Relaxed structures from a DFT study of Sr on C's site in C (Fd-3m)

They can include metastable forms and reference structures, such as a clean host or a free molecule. Learned potentials proposed many of the starting structures, and made any amorphous part.

A periodic cell (C127Sr, charge -1, net moment 1 μB), relaxed in HSE06:
128
Lattice="7.1195 -7.1195 0 7.1195 0 7.1195 0 -7.1195 7.1195" pbc="T T T"
C 4.86 -3.963 1.335
C 3.143 -2.248 1.316
C 1.573 -0.635 1.514
C 6.396 -5.434 1.681
C 7.615 -8.476 2.239
C 3.987 -4.886 2.231
C 2.229 -3.12 2.219
C 5.741 -6.625 2.287
C 6.692 -7.55 3.113
C 8.463 -5.784 3.117
C 3.109 -4.005 3.112
C 1.331 -2.244 3.128
C 4.895 -2.22 3.105
C 3.142 -0.432 3.131
C 4.86 -5.782 3.154
C 6.687 -3.961 3.155
C 7.575 -10.236 4
C 5.798 -8.451 3.998
C 9.348 -8.454 4.004
C 4.006 -6.673 4.006
C 7.573 -6.67 4.005
C 2.229 -4.898 3.997
C 5.781 -4.886 4.023
C 4.003 -3.116 4
C 6.687 -2.271 4.846
C 4.86 -0.451 4.848
C 6.686 -9.346 4.89
C 4.906 -7.565 4.89
C 8.462 -7.564 4.893
C 3.142 -5.801 4.87
C 6.681 -5.783 4.897
C 10.246 -5.788 4.892
C 1.332 -3.989 4.873
C 4.895 -4.012 4.897
C 8.466 -4.008 4.891
C 3.109 -2.228 4.889
C 7.614 -11.996 5.762
C 5.797 -10.238 5.785
C 9.348 -10.232 5.782
C 4.018 -8.455 5.781
C 7.571 -8.454 5.782
C 11.107 -8.466 5.77
C 2.267 -6.654 5.757
C 5.792 -6.676 5.782
C 9.349 -6.675 5.781
C 4.013 -4.898 5.782
C 7.572 -4.898 5.781
C 5.781 -3.139 5.77
C 6.397 -0.798 6.321
C 1.573 -5.599 6.487
C 6.692 -11.123 6.687
C 4.906 -9.347 6.671
C 8.462 -9.343 6.672
C 3.132 -7.567 6.67
C 6.683 -7.566 6.671
C 10.235 -7.568 6.668
C 4.905 -5.787 6.671
C 8.463 -5.786 6.67
C 12.022 -5.799 6.684
C 3.143 -3.985 6.685
C 6.681 -4.013 6.667
C 10.246 -4.008 6.672
C 4.86 -2.27 6.666
C 8.464 -2.234 6.668
C 9.387 -11.99 7.539
C 12.861 -8.522 7.511
Sr 7.275 -13.795 7.562
C 5.741 -11.95 7.61
C 4.006 -10.231 7.564
C 7.573 -10.231 7.567
C 11.126 -10.241 7.557
C 2.268 -8.482 7.581
C 5.792 -8.454 7.561
C 9.349 -8.455 7.561
C 4.014 -6.676 7.56
C 7.571 -6.676 7.56
C 11.123 -6.676 7.56
C 5.793 -4.899 7.56
C 9.35 -4.897 7.56
C 7.573 -3.122 7.554
C 10.246 -9.344 8.449
C 4.905 -7.565 8.449
C 12.022 -7.553 8.437
C 3.132 -5.786 8.45
C 6.683 -5.787 8.45
C 4.906 -4.006 8.449
C 8.462 -4.009 8.449
C 6.692 -2.23 8.434
C 8.464 -11.118 8.452
C 6.681 -9.339 8.453
C 8.463 -7.566 8.45
C 10.236 -5.784 8.453
C 11.137 -12.016 9.339
C 9.356 -10.232 9.34
C 12.917 -10.234 9.335
C 4.013 -8.454 9.338
C 7.572 -8.455 9.339
C 11.137 -8.452 9.336
C 5.792 -6.677 9.338
C 9.35 -6.677 9.34
C 7.571 -4.898 9.338
C 9.386 -13.818 9.363
C 7.561 -11.949 9.406
C 5.781 -10.213 9.351
C 10.248 -11.126 10.23
C 8.466 -9.345 10.229
C 12.03 -9.342 10.226
C 6.682 -7.569 10.224
C 10.246 -7.565 10.229
C 4.906 -5.787 10.231
C 8.462 -5.788 10.228
C 6.686 -4.006 10.23
C 11.125 -13.798 11.115
C 9.355 -12.016 11.123
C 12.917 -12.021 11.123
C 7.573 -10.236 11.12
C 11.138 -10.236 11.12
C 5.781 -8.466 11.097
C 9.355 -8.456 11.117
C 7.573 -6.683 11.115
C 12.03 -11.129 12.014
C 10.248 -9.346 12.01
C 8.463 -7.568 12.004
C 6.692 -5.803 12.007
C 12.861 -13.846 12.834
C 7.561 -8.523 12.833
C 11.138 -12.02 12.904
C 9.356 -10.24 12.9

A periodic cell (C127Sr, charge -2), relaxed in HSE06:
128
Lattice="7.1195 -7.1195 0 7.1195 0 7.1195 0 -7.1195 7.1195" pbc="T T T"
C 4.862 -3.97 1.324
C 3.145 -2.252 1.32
C 6.385 -5.479 1.639
C 1.608 -0.696 1.582
C 3.988 -4.889 2.228
C 2.228 -3.124 2.224
C 7.61 -8.49 2.258
C 5.738 -6.631 2.272
C 6.686 -7.554 3.114
C 4.862 -5.794 3.148
C 8.451 -5.79 3.113
C 3.111 -4.007 3.111
C 6.686 -3.971 3.147
C 1.326 -2.251 3.138
C 4.898 -2.221 3.108
C 3.145 -0.432 3.14
C 7.568 -10.234 4.002
C 5.79 -8.45 4
C 9.347 -8.456 4.012
C 4.003 -6.672 4.004
C 7.565 -6.673 4.005
C 2.228 -4.893 3.993
C 5.779 -4.889 4.018
C 4.003 -3.115 4.002
C 6.678 -9.345 4.892
C 4.898 -7.564 4.891
C 8.457 -7.564 4.896
C 3.145 -5.798 4.865
C 6.676 -5.783 4.897
C 10.238 -5.786 4.892
C 1.326 -3.979 4.866
C 4.898 -4.009 4.897
C 8.456 -4.005 4.892
C 6.687 -2.26 4.858
C 3.111 -2.223 4.894
C 4.862 -0.436 4.858
C 7.611 -11.979 5.746
C 2.268 -6.641 5.746
C 5.79 -10.237 5.787
C 9.347 -10.225 5.781
C 4.008 -8.453 5.785
C 7.565 -8.453 5.784
C 11.108 -8.46 5.777
C 5.787 -6.675 5.784
C 9.344 -6.675 5.783
C 4.015 -4.893 5.78
C 7.565 -4.896 5.784
C 5.78 -3.13 5.777
C 1.61 -5.532 6.42
C 6.386 -0.751 6.368
C 6.686 -11.123 6.683
C 4.898 -9.346 6.673
C 8.457 -9.341 6.673
C 3.123 -7.561 6.676
C 6.677 -7.565 6.672
C 10.231 -7.566 6.671
C 4.901 -5.785 6.672
C 8.457 -5.785 6.672
C 12.017 -5.796 6.683
C 3.146 -3.978 6.685
C 6.676 -4.009 6.67
C 10.238 -4.005 6.674
C 4.862 -2.26 6.681
C 8.451 -2.225 6.677
C 9.387 -11.979 7.528
C 12.859 -8.503 7.519
Sr 7.472 -13.793 7.559
C 5.739 -11.966 7.606
C 4.003 -10.233 7.566
C 7.565 -10.232 7.565
C 11.123 -10.236 7.558
C 2.266 -8.49 7.595
C 5.787 -8.454 7.563
C 9.344 -8.454 7.562
C 4.01 -6.675 7.562
C 7.565 -6.675 7.562
C 11.121 -6.675 7.562
C 5.787 -4.896 7.562
C 9.343 -4.896 7.562
C 7.565 -3.118 7.56
C 8.451 -11.125 8.447
C 12.017 -7.554 8.442
C 3.123 -5.789 8.448
C 6.686 -2.227 8.441
C 6.676 -9.34 8.454
C 10.238 -9.345 8.451
C 4.901 -7.565 8.452
C 8.457 -7.565 8.452
C 6.677 -5.785 8.452
C 10.231 -5.784 8.454
C 4.898 -4.004 8.451
C 8.457 -4.008 8.452
C 11.128 -12.016 9.34
C 5.78 -10.219 9.348
C 9.343 -10.235 9.34
C 12.909 -10.232 9.338
C 4.015 -8.457 9.344
C 7.565 -8.454 9.341
C 11.128 -8.451 9.338
C 5.787 -6.675 9.341
C 9.344 -6.675 9.341
C 7.565 -4.896 9.341
C 9.386 -13.829 9.378
C 7.532 -11.968 9.389
C 10.237 -11.126 10.231
C 8.456 -9.345 10.232
C 12.02 -9.342 10.229
C 6.676 -7.567 10.228
C 10.238 -7.564 10.232
C 4.898 -5.786 10.233
C 8.457 -5.785 10.229
C 6.678 -4.004 10.233
C 11.122 -13.797 11.12
C 9.343 -12.016 11.121
C 12.909 -12.019 11.124
C 7.56 -10.235 11.122
C 11.127 -10.235 11.122
C 5.78 -8.46 11.107
C 9.343 -8.453 11.123
C 7.566 -6.677 11.119
C 12.02 -11.128 12.015
C 10.237 -9.344 12.013
C 8.451 -7.56 12.012
C 6.686 -5.796 12.01
C 12.859 -13.839 12.853
C 11.128 -12.018 12.906
C 9.343 -10.235 12.904
C 7.533 -8.501 12.855

A periodic cell (C127Sr, charge +4, net moment 2 μB), relaxed in HSE06:
128
Lattice="7.1195 -7.1195 0 7.1195 0 7.1195 0 -7.1195 7.1195" pbc="T T T"
C 3.154 -2.264 1.348
C 4.855 -3.965 1.359
C 1.643 -0.743 1.627
C 6.361 -5.464 1.651
C 3.983 -4.887 2.23
C 2.231 -3.133 2.227
C 7.574 -8.488 2.255
C 5.753 -6.661 2.257
C 6.684 -7.555 3.13
C 8.445 -5.794 3.13
C 3.111 -4.005 3.113
C 1.352 -2.261 3.148
C 4.894 -2.223 3.11
C 4.856 -5.758 3.152
C 6.648 -3.964 3.153
C 3.154 -0.46 3.151
C 7.553 -10.234 4.002
C 5.783 -8.457 4.004
C 9.35 -8.459 4.02
C 4.007 -6.687 4
C 7.564 -6.675 4.017
C 2.231 -4.89 3.985
C 5.778 -4.888 4.024
C 4.004 -3.115 4.002
C 6.678 -9.342 4.895
C 4.901 -7.564 4.895
C 8.456 -7.566 4.901
C 3.154 -5.77 4.853
C 6.675 -5.784 4.902
C 10.232 -5.786 4.896
C 1.352 -3.97 4.857
C 4.894 -4.008 4.895
C 8.455 -4.009 4.896
C 6.648 -2.266 4.851
C 3.111 -2.225 4.892
C 4.856 -0.472 4.853
C 2.267 -6.665 5.745
C 7.574 -11.981 5.75
C 5.783 -10.232 5.78
C 9.35 -10.217 5.778
C 4.009 -8.457 5.779
C 7.564 -8.452 5.785
C 11.102 -8.463 5.775
C 5.788 -6.676 5.786
C 9.341 -6.674 5.785
C 4.023 -4.89 5.777
C 7.565 -4.898 5.786
C 5.777 -3.137 5.775
C 1.643 -5.487 6.378
C 6.361 -0.766 6.354
C 4.855 -2.266 6.646
C 6.684 -11.106 6.682
C 4.901 -9.342 6.673
C 8.457 -9.336 6.671
C 3.137 -7.558 6.68
C 6.678 -7.564 6.673
C 10.225 -7.566 6.672
C 4.905 -5.784 6.671
C 8.455 -5.787 6.674
C 11.997 -5.795 6.683
C 3.154 -3.966 6.657
C 6.675 -4.015 6.672
C 10.233 -4.009 6.673
C 8.446 -2.244 6.681
C 4.007 -10.237 7.55
C 12.871 -8.491 7.549
Sr 7.543 -13.794 7.562
C 5.752 -11.978 7.575
C 9.387 -11.975 7.553
C 7.564 -10.219 7.562
C 11.127 -10.232 7.574
C 2.268 -8.494 7.571
C 5.788 -8.451 7.561
C 9.341 -8.452 7.563
C 4.022 -6.675 7.562
C 7.564 -6.675 7.562
C 11.11 -6.675 7.562
C 5.788 -4.898 7.563
C 9.341 -4.898 7.561
C 7.564 -3.131 7.562
C 8.446 -11.105 8.443
C 11.997 -7.555 8.441
C 3.137 -5.792 8.444
C 6.684 -2.243 8.442
C 6.675 -9.334 8.453
C 10.233 -9.341 8.451
C 4.905 -7.566 8.453
C 8.454 -7.563 8.45
C 6.678 -5.786 8.451
C 10.225 -5.784 8.453
C 4.901 -4.008 8.451
C 8.457 -4.014 8.453
C 11.128 -12.012 9.345
C 5.777 -10.213 9.349
C 9.346 -10.232 9.345
C 12.902 -10.237 9.344
C 4.023 -8.46 9.347
C 7.565 -8.451 9.339
C 11.122 -8.457 9.344
C 5.788 -6.674 9.339
C 9.341 -6.676 9.339
C 7.564 -4.898 9.339
C 9.387 -13.804 9.379
C 7.552 -11.977 9.378
C 10.236 -11.125 10.231
C 8.455 -9.34 10.228
C 12.017 -9.343 10.23
C 6.675 -7.565 10.222
C 10.232 -7.564 10.228
C 4.901 -5.786 10.229
C 8.456 -5.784 10.223
C 6.678 -4.008 10.229
C 11.126 -13.782 11.124
C 9.346 -12.012 11.122
C 12.902 -12.012 11.12
C 7.578 -10.235 11.122
C 11.125 -10.234 11.122
C 5.778 -8.462 11.1
C 9.346 -8.457 11.121
C 7.564 -6.675 11.107
C 12.017 -11.126 12.013
C 10.236 -9.344 12.013
C 8.445 -7.556 11.994
C 6.684 -5.795 11.995
C 12.872 -13.808 12.868
C 11.122 -12.013 12.9
C 9.346 -10.237 12.899
C 7.552 -8.491 12.866

A periodic cell (C127Sr, charge +3, net moment 1 μB), relaxed in HSE06:
128
Lattice="7.1195 -7.1195 0 7.1195 0 7.1195 0 -7.1195 7.1195" pbc="T T T"
C 3.152 -2.255 1.345
C 4.858 -3.96 1.36
C 1.629 -0.714 1.609
C 6.382 -5.445 1.673
C 3.986 -4.881 2.238
C 2.229 -3.126 2.232
C 7.584 -8.488 2.265
C 5.756 -6.646 2.272
C 6.69 -7.55 3.134
C 8.454 -5.783 3.137
C 3.111 -4 3.12
C 4.893 -2.217 3.114
C 4.858 -5.759 3.159
C 6.655 -3.957 3.162
C 1.342 -2.253 3.15
C 3.151 -0.447 3.152
C 7.562 -10.23 4.009
C 5.789 -8.45 4.01
C 9.348 -8.453 4.023
C 4.009 -6.679 4.008
C 7.569 -6.667 4.022
C 2.229 -4.888 3.994
C 5.779 -4.883 4.032
C 4.005 -3.111 4.008
C 6.682 -9.337 4.901
C 4.905 -7.56 4.901
C 8.46 -7.56 4.907
C 3.151 -5.775 4.864
C 6.678 -5.779 4.908
C 10.24 -5.782 4.903
C 1.342 -3.969 4.866
C 4.893 -4.005 4.903
C 8.46 -4.004 4.902
C 6.655 -2.264 4.855
C 3.11 -2.222 4.897
C 4.859 -0.463 4.859
C 7.584 -11.973 5.752
C 5.789 -10.229 5.788
C 9.348 -10.215 5.785
C 4.013 -8.452 5.787
C 11.105 -8.46 5.779
C 7.567 -8.447 5.792
C 2.271 -6.664 5.751
C 5.791 -6.671 5.792
C 9.346 -6.669 5.792
C 4.021 -4.889 5.787
C 7.569 -4.893 5.791
C 5.778 -3.134 5.78
C 6.382 -0.776 6.344
C 1.629 -5.509 6.408
C 6.69 -11.104 6.689
C 4.905 -9.338 6.679
C 8.46 -9.332 6.679
C 3.137 -7.556 6.683
C 6.681 -7.559 6.68
C 10.231 -7.562 6.677
C 4.907 -5.781 6.678
C 8.458 -5.782 6.679
C 12.01 -5.793 6.691
C 3.152 -3.966 6.672
C 6.678 -4.01 6.676
C 10.24 -4.006 6.68
C 4.858 -2.261 6.657
C 8.454 -2.24 6.681
C 12.875 -8.495 7.544
Sr 7.466 -13.791 7.568
C 5.756 -11.965 7.592
C 9.391 -11.972 7.561
C 4.009 -10.231 7.56
C 7.569 -10.217 7.571
C 11.128 -10.23 7.576
C 2.272 -8.489 7.574
C 5.791 -8.447 7.568
C 9.346 -8.447 7.569
C 4.021 -6.67 7.568
C 7.568 -6.671 7.568
C 11.117 -6.67 7.568
C 5.791 -4.894 7.569
C 9.346 -4.894 7.567
C 7.569 -3.125 7.565
C 12.01 -7.548 8.445
C 6.69 -2.237 8.447
C 8.455 -11.102 8.456
C 6.679 -9.331 8.46
C 10.24 -9.335 8.457
C 4.907 -7.56 8.458
C 8.458 -7.559 8.457
C 3.136 -5.785 8.453
C 6.681 -5.782 8.456
C 10.231 -5.779 8.46
C 4.905 -4.003 8.457
C 8.46 -4.01 8.458
C 11.133 -12.008 9.35
C 12.908 -10.232 9.348
C 4.021 -8.452 9.349
C 11.132 -8.45 9.348
C 7.569 -8.448 9.345
C 5.791 -6.67 9.345
C 9.346 -6.672 9.345
C 7.567 -4.894 9.345
C 9.39 -13.797 9.385
C 7.563 -11.96 9.398
C 5.778 -10.207 9.356
C 9.354 -10.225 9.351
C 10.242 -11.121 10.238
C 8.46 -9.337 10.235
C 12.024 -9.339 10.236
C 6.678 -7.562 10.229
C 10.24 -7.559 10.233
C 4.904 -5.781 10.236
C 8.46 -5.781 10.229
C 6.683 -4.004 10.235
C 11.128 -13.782 11.128
C 9.353 -12.007 11.133
C 12.908 -12.01 11.126
C 7.579 -10.23 11.128
C 11.131 -10.231 11.128
C 5.778 -8.459 11.104
C 9.353 -8.453 11.123
C 7.569 -6.673 11.114
C 12.024 -11.122 12.019
C 10.242 -9.34 12.018
C 8.454 -7.558 11.999
C 6.69 -5.792 12.002
C 12.876 -13.814 12.864
C 11.132 -12.01 12.908
C 9.353 -10.235 12.905
C 7.563 -8.501 12.858

A periodic cell (C127Sr, net moment 2 μB), relaxed in HSE06:
128
Lattice="7.1195 -7.1195 0 7.1195 0 7.1195 0 -7.1195 7.1195" pbc="T T T"
C 4.856 -3.964 1.339
C 3.142 -2.25 1.326
C 1.585 -0.66 1.546
C 6.4 -5.448 1.669
C 7.595 -8.477 2.247
C 3.985 -4.886 2.233
C 2.227 -3.122 2.224
C 5.74 -6.628 2.285
C 6.686 -7.548 3.119
C 8.455 -5.782 3.125
C 3.108 -4.004 3.115
C 1.335 -2.245 3.135
C 4.893 -2.22 3.11
C 3.141 -0.436 3.14
C 4.857 -5.78 3.155
C 6.68 -3.96 3.159
C 7.567 -10.234 4.005
C 5.791 -8.45 4.003
C 9.346 -8.453 4.012
C 4.001 -6.673 4.009
C 7.567 -6.668 4.012
C 2.226 -4.895 3.997
C 5.778 -4.885 4.026
C 4.001 -3.114 4.005
C 6.681 -9.343 4.896
C 4.901 -7.563 4.895
C 8.457 -7.563 4.899
C 3.141 -5.792 4.87
C 6.676 -5.781 4.901
C 10.24 -5.785 4.897
C 1.336 -3.984 4.874
C 4.893 -4.009 4.899
C 8.46 -4.006 4.896
C 6.681 -2.269 4.851
C 3.108 -2.225 4.894
C 4.857 -0.449 4.855
C 7.594 -11.99 5.762
C 5.791 -10.235 5.788
C 9.346 -10.226 5.785
C 4.012 -8.455 5.784
C 7.566 -8.452 5.787
C 11.104 -8.463 5.776
C 2.264 -6.661 5.754
C 5.788 -6.674 5.787
C 9.345 -6.673 5.786
C 4.012 -4.894 5.784
C 7.567 -4.896 5.786
C 5.778 -3.136 5.775
C 6.4 -0.782 6.341
C 1.589 -5.565 6.459
C 6.685 -11.118 6.691
C 4.9 -9.344 6.676
C 8.457 -9.339 6.676
C 3.13 -7.562 6.678
C 6.678 -7.563 6.676
C 10.231 -7.566 6.673
C 4.901 -5.784 6.675
C 8.458 -5.785 6.675
C 12.017 -5.797 6.687
C 3.142 -3.979 6.683
C 6.676 -4.012 6.671
C 10.24 -4.007 6.675
C 4.856 -2.266 6.671
C 8.456 -2.236 6.672
C 12.858 -8.515 7.52
Sr 7.354 -13.791 7.561
C 5.739 -11.953 7.61
C 9.385 -11.981 7.552
C 4.002 -10.23 7.566
C 7.567 -10.226 7.571
C 11.121 -10.238 7.564
C 2.265 -8.487 7.578
C 5.788 -8.452 7.565
C 9.345 -8.453 7.566
C 4.013 -6.675 7.565
C 7.567 -6.674 7.565
C 11.119 -6.674 7.565
C 5.788 -4.897 7.564
C 9.345 -4.896 7.563
C 7.567 -3.122 7.559
C 12.017 -7.552 8.442
C 6.686 -2.23 8.438
C 8.455 -11.112 8.457
C 6.676 -9.337 8.458
C 10.24 -9.342 8.454
C 4.901 -7.564 8.455
C 8.458 -7.564 8.454
C 3.13 -5.787 8.452
C 6.678 -5.786 8.454
C 10.231 -5.783 8.456
C 4.901 -4.005 8.453
C 8.457 -4.009 8.453
C 11.132 -12.014 9.345
C 9.35 -10.229 9.346
C 12.91 -10.233 9.341
C 4.011 -8.455 9.345
C 7.567 -8.453 9.343
C 11.133 -8.451 9.341
C 5.788 -6.675 9.342
C 9.345 -6.675 9.343
C 7.566 -4.897 9.342
C 9.383 -13.809 9.375
C 7.552 -11.948 9.409
C 5.777 -10.213 9.354
C 10.242 -11.123 10.235
C 8.46 -9.343 10.234
C 12.025 -9.341 10.231
C 6.676 -7.568 10.228
C 10.24 -7.564 10.232
C 4.9 -5.786 10.235
C 8.457 -5.786 10.23
C 6.681 -4.006 10.233
C 11.121 -13.795 11.12
C 9.35 -12.013 11.128
C 12.91 -12.018 11.126
C 7.567 -10.234 11.124
C 11.132 -10.234 11.124
C 5.778 -8.464 11.104
C 9.35 -8.456 11.121
C 7.567 -6.68 11.117
C 12.024 -11.127 12.018
C 10.242 -9.345 12.014
C 8.455 -7.567 12.004
C 6.686 -5.801 12.01
C 12.859 -13.84 12.845
C 7.552 -8.52 12.839
C 11.133 -12.018 12.908
C 9.35 -10.239 12.903

A periodic cell (C127Sr, charge +1, net moment 1 μB), relaxed in HSE06:
128
Lattice="7.1195 -7.1195 0 7.1195 0 7.1195 0 -7.1195 7.1195" pbc="T T T"
C 4.859 -3.958 1.347
C 3.147 -2.248 1.33
C 1.575 -0.642 1.533
C 6.387 -5.437 1.685
C 3.986 -4.881 2.239
C 2.23 -3.116 2.228
C 7.601 -8.474 2.251
C 5.744 -6.638 2.288
C 6.691 -7.548 3.125
C 8.462 -5.783 3.129
C 3.111 -3.997 3.12
C 1.338 -2.242 3.139
C 4.893 -2.215 3.113
C 3.145 -0.433 3.144
C 4.859 -5.773 3.161
C 6.676 -3.957 3.163
C 7.569 -10.231 4.008
C 5.793 -8.448 4.008
C 9.349 -8.45 4.014
C 4.007 -6.674 4.012
C 7.571 -6.667 4.017
C 2.231 -4.891 4
C 5.78 -4.883 4.033
C 4.005 -3.11 4.008
C 6.685 -9.34 4.899
C 4.905 -7.561 4.9
C 8.461 -7.561 4.903
C 3.148 -5.787 4.872
C 6.681 -5.78 4.907
C 10.242 -5.783 4.901
C 1.343 -3.978 4.876
C 4.894 -4.006 4.904
C 8.464 -4.005 4.9
C 6.677 -2.265 4.855
C 3.111 -2.222 4.895
C 4.861 -0.45 4.859
C 7.595 -11.982 5.762
C 5.793 -10.23 5.791
C 9.351 -10.222 5.788
C 4.017 -8.453 5.787
C 11.106 -8.461 5.779
C 7.569 -8.448 5.79
C 2.273 -6.663 5.757
C 5.792 -6.672 5.791
C 9.347 -6.67 5.79
C 4.017 -4.892 5.789
C 7.571 -4.893 5.791
C 5.78 -3.135 5.781
C 6.392 -0.784 6.342
C 1.606 -5.551 6.452
C 6.689 -11.111 6.693
C 4.904 -9.341 6.679
C 8.462 -9.335 6.679
C 3.136 -7.562 6.682
C 6.682 -7.56 6.68
C 10.234 -7.563 6.676
C 4.906 -5.782 6.68
C 8.461 -5.782 6.679
C 12.014 -5.793 6.691
C 3.148 -3.974 6.684
C 6.681 -4.01 6.677
C 10.243 -4.004 6.68
C 4.859 -2.263 6.671
C 8.463 -2.235 6.68
C 12.864 -8.51 7.536
Sr 7.364 -13.763 7.551
C 5.742 -11.951 7.603
C 9.393 -11.977 7.561
C 4.007 -10.229 7.567
C 7.571 -10.22 7.573
C 11.126 -10.234 7.571
C 2.273 -8.485 7.584
C 5.791 -8.448 7.568
C 9.348 -8.449 7.569
C 4.018 -6.672 7.569
C 7.57 -6.671 7.568
C 11.118 -6.671 7.569
C 5.792 -4.894 7.569
C 9.347 -4.893 7.568
C 7.572 -3.121 7.564
C 12.016 -7.548 8.446
C 6.691 -2.229 8.445
C 8.46 -11.108 8.459
C 6.68 -9.332 8.461
C 10.242 -9.338 8.457
C 4.906 -7.561 8.458
C 8.461 -7.56 8.458
C 3.135 -5.785 8.458
C 6.682 -5.782 8.458
C 10.234 -5.778 8.461
C 4.904 -4.003 8.458
C 8.462 -4.005 8.458
C 11.135 -12.01 9.35
C 12.913 -10.231 9.345
C 4.013 -8.45 9.347
C 7.571 -8.449 9.346
C 11.133 -8.448 9.346
C 5.792 -6.671 9.346
C 9.348 -6.672 9.346
C 7.569 -4.893 9.346
C 9.388 -13.808 9.377
C 7.565 -11.95 9.411
C 5.78 -10.207 9.357
C 9.354 -10.226 9.35
C 10.245 -11.121 10.239
C 8.463 -9.339 10.236
C 12.027 -9.338 10.235
C 6.68 -7.563 10.23
C 10.242 -7.56 10.236
C 4.904 -5.783 10.238
C 8.462 -5.781 10.233
C 6.685 -4.003 10.238
C 11.127 -13.79 11.126
C 9.353 -12.011 11.132
C 12.912 -12.013 11.129
C 7.575 -10.231 11.129
C 11.135 -10.231 11.128
C 5.78 -8.459 11.105
C 9.354 -8.453 11.124
C 7.572 -6.676 11.118
C 12.026 -11.124 12.021
C 10.245 -9.342 12.018
C 8.459 -7.561 12.006
C 6.69 -5.796 12.01
C 7.565 -8.514 12.848
C 12.863 -13.826 12.852
C 11.132 -12.014 12.91
C 9.354 -10.236 12.907

A periodic cell (C127Sr, charge +2), relaxed in DD-RSH-CAM:
128
Lattice="7.1195 -7.1195 0 7.1195 0 7.1195 0 -7.1195 7.1195" pbc="T T T"
C 4.861 -3.962 1.346
C 3.152 -2.254 1.343
C 1.628 -0.72 1.611
C 6.382 -5.458 1.657
C 3.988 -4.884 2.235
C 2.23 -3.126 2.232
C 7.585 -8.493 2.27
C 5.744 -6.649 2.277
C 6.688 -7.551 3.132
C 8.452 -5.785 3.132
C 3.116 -4.001 3.119
C 4.899 -2.217 3.117
C 4.861 -5.773 3.157
C 6.674 -3.959 3.16
C 1.344 -2.254 3.152
C 3.152 -0.444 3.152
C 7.563 -10.231 4.008
C 5.788 -8.451 4.01
C 9.35 -8.454 4.024
C 4.006 -6.674 4.01
C 7.568 -6.669 4.021
C 2.23 -4.888 3.994
C 5.781 -4.883 4.028
C 4.007 -3.111 4.009
C 6.682 -9.338 4.9
C 4.902 -7.559 4.9
C 8.46 -7.561 4.906
C 3.151 -5.777 4.867
C 6.678 -5.779 4.906
C 10.239 -5.782 4.901
C 1.343 -3.968 4.866
C 4.898 -4.002 4.902
C 8.459 -4.003 4.899
C 6.676 -2.26 4.859
C 3.117 -2.22 4.9
C 4.863 -0.446 4.862
C 7.583 -11.969 5.746
C 2.269 -6.662 5.749
C 5.787 -10.228 5.787
C 9.35 -10.215 5.785
C 4.012 -8.453 5.786
C 11.109 -8.456 5.783
C 7.567 -8.447 5.792
C 5.79 -6.671 5.791
C 9.346 -6.669 5.791
C 4.021 -4.887 5.786
C 7.569 -4.893 5.79
C 5.783 -3.129 5.783
C 1.622 -5.511 6.404
C 6.396 -0.753 6.365
C 6.687 -11.106 6.687
C 4.902 -9.339 6.679
C 8.46 -9.333 6.678
C 3.134 -7.557 6.682
C 6.68 -7.559 6.68
C 10.232 -7.562 6.677
C 4.906 -5.781 6.678
C 8.458 -5.781 6.679
C 12.011 -5.79 6.688
C 3.152 -3.968 6.676
C 6.679 -4.009 6.676
C 10.24 -4.004 6.679
C 4.863 -2.258 6.673
C 8.455 -2.237 6.68
C 12.866 -8.499 7.546
Sr 7.489 -13.787 7.58
C 5.744 -11.96 7.589
C 9.389 -11.971 7.557
C 4.006 -10.229 7.565
C 7.568 -10.217 7.57
C 11.127 -10.232 7.572
C 2.271 -8.492 7.577
C 5.79 -8.448 7.567
C 9.346 -8.448 7.57
C 4.02 -6.671 7.567
C 7.569 -6.671 7.568
C 11.117 -6.67 7.568
C 5.79 -4.894 7.568
C 9.346 -4.894 7.566
C 7.569 -3.124 7.566
C 12.011 -7.551 8.448
C 6.688 -2.235 8.448
C 8.452 -11.106 8.454
C 6.678 -9.333 8.46
C 10.239 -9.338 8.456
C 4.906 -7.561 8.458
C 8.458 -7.56 8.457
C 3.134 -5.787 8.452
C 6.68 -5.782 8.456
C 10.232 -5.779 8.46
C 4.902 -4.003 8.457
C 8.46 -4.009 8.457
C 11.13 -12.009 9.349
C 9.351 -10.227 9.349
C 12.907 -10.233 9.348
C 11.13 -8.451 9.348
C 7.569 -8.449 9.345
C 5.79 -6.67 9.345
C 9.346 -6.672 9.345
C 7.567 -4.894 9.345
C 9.39 -13.802 9.387
C 7.556 -11.955 9.402
C 5.781 -10.211 9.355
C 4.022 -8.454 9.351
C 10.24 -11.12 10.238
C 8.459 -9.339 10.235
C 12.022 -9.34 10.237
C 6.679 -7.562 10.23
C 10.24 -7.56 10.235
C 4.902 -5.782 10.235
C 8.46 -5.781 10.23
C 6.682 -4.004 10.235
C 11.127 -13.786 11.127
C 9.351 -12.009 11.131
C 12.907 -12.01 11.126
C 7.572 -10.23 11.128
C 11.129 -10.23 11.127
C 5.783 -8.456 11.109
C 9.351 -8.453 11.123
C 7.569 -6.673 11.115
C 12.022 -11.121 12.018
C 10.24 -9.341 12.017
C 8.454 -7.559 12.002
C 6.688 -5.79 12.003
C 12.867 -13.811 12.859
C 11.129 -12.01 12.906
C 9.352 -10.236 12.905
C 7.559 -8.505 12.853
